Relaxed structures: ZrTiO4

In ZrTiO4, a fraction x of the Zr atoms was replaced by Hf. Every composition used one cell of 12 atoms with 2 of these sites, and the atoms and the lattice relaxed.

HfZrTi2O8 (P1), relaxed in PBEsol (GPAW):
12
Lattice="-0.5596 0.0036 -4.9125 -0.0059 4.9524 -0.0029 5.3232 -0.0064 0.0086" pbc="T T T"
O 2.719 0.227 -4.666
O 0.051 4.727 -4.679
Hf 1.121 1.071 -3.491
Zr 3.774 3.879 -3.489
O 2.826 2.193 -2.779
O 0.17 2.762 -2.787
O 4.825 0.245 -2.19
O 2.155 4.716 -2.185
Ti 3.576 1.375 -1.209
Ti 0.916 3.561 -1.21
O 1.877 2.237 -0.374
O 4.537 2.704 -0.381
